Relaxed structures: Hf2Ta3WC6

A uniaxial stress strained Hf2Ta3WC6 along [100]. Positive strain is tensile. Indices refer to the conventional cell of the ordered crystal (C2). The atoms and the rest of the lattice relaxed, so that the only stress is the imposed one.

Hf2Ta3WC6 (C2), -2% uniaxial strain along [100], relaxed in PBE (GPAW):
{"group": "C2", "cell": {"a": 5.414, "b": 9.618, "c": 5.546, "beta": 109.35}, "sites": [["C", "4c", 0.2422, 0.9983, 0.7455], ["C", "4c", 0.2427, 0.1683, 0.2464], ["C", "4c", 0.2491, 0.3332, 0.7487], ["Hf", "2a", 0, 0.6654, 0], ["Hf", "2b", 0, 0.5019, 0.5], ["Ta", "2a", 0, 0.3339, 0], ["Ta", "2a", 0, 0.9983, 0], ["Ta", "2b", 0, 0.831, 0.5], ["W", "2b", 0, 0.1698, 0.5]]}

Hf2Ta3WC6 (C2), -1% uniaxial strain along [100], relaxed in PBE (GPAW):
{"group": "C2", "cell": {"a": 5.469, "b": 9.596, "c": 5.533, "beta": 109.42}, "sites": [["C", "4c", 0.2422, 0.9983, 0.7455], ["C", "4c", 0.2427, 0.1683, 0.2464], ["C", "4c", 0.2491, 0.3332, 0.7486], ["Hf", "2a", 0, 0.6655, 0], ["Hf", "2b", 0, 0.5017, 0.5], ["Ta", "2a", 0, 0.3337, 0], ["Ta", "2a", 0, 0.9988, 0], ["Ta", "2b", 0, 0.8315, 0.5], ["W", "2b", 0, 0.1691, 0.5]]}

Hf2Ta3WC6 (C2), +1% uniaxial strain along [100], relaxed in PBE (GPAW):
{"group": "C2", "cell": {"a": 5.58, "b": 9.558, "c": 5.508, "beta": 109.62}, "sites": [["C", "4c", 0.2421, 0.9983, 0.7454], ["C", "4c", 0.2428, 0.1684, 0.2463], ["C", "4c", 0.2491, 0.3331, 0.7484], ["Hf", "2a", 0, 0.6656, 0], ["Hf", "2b", 0, 0.5013, 0.5], ["Ta", "2a", 0, 0.3332, 0], ["Ta", "2a", 0, 0.9996, 0], ["Ta", "2b", 0, 0.8325, 0.5], ["W", "2b", 0, 0.168, 0.5]]}

Hf2Ta3WC6 (C2), +2% uniaxial strain along [100], relaxed in PBE (GPAW):
{"group": "C2", "cell": {"a": 5.635, "b": 9.54, "c": 5.497, "beta": 109.74}, "sites": [["C", "4c", 0.2421, 0.9984, 0.7454], ["C", "4c", 0.2428, 0.1684, 0.2463], ["C", "4c", 0.2491, 0.3331, 0.7483], ["Hf", "2a", 0, 0.6657, 0], ["Hf", "2b", 0, 0.5011, 0.5], ["Ta", "2a", 0, 0.333, 0], ["Ta", "2a", 0, 0.9999, 0], ["Ta", "2b", 0, 0.833, 0.5], ["W", "2b", 0, 0.1676, 0.5]]}

Hf2Ta3WC6 (C2), +2% uniaxial strain along [100], other dimensions held, relaxed in PBE (GPAW):
{"group": "C2", "cell": {"a": 5.635, "b": 9.577, "c": 5.532, "beta": 109.87}, "sites": [["C", "4c", 0.2421, 0.9983, 0.7454], ["C", "4c", 0.2429, 0.1684, 0.2461], ["C", "4c", 0.2491, 0.3331, 0.7483], ["Hf", "2a", 0, 0.6656, 0], ["Hf", "2b", 0, 0.5012, 0.5], ["Ta", "2a", 0, 0.333, 0], ["Ta", "2a", 0, 0.9997, 0], ["Ta", "2b", 0, 0.8329, 0.5], ["W", "2b", 0, 0.1679, 0.5]]}
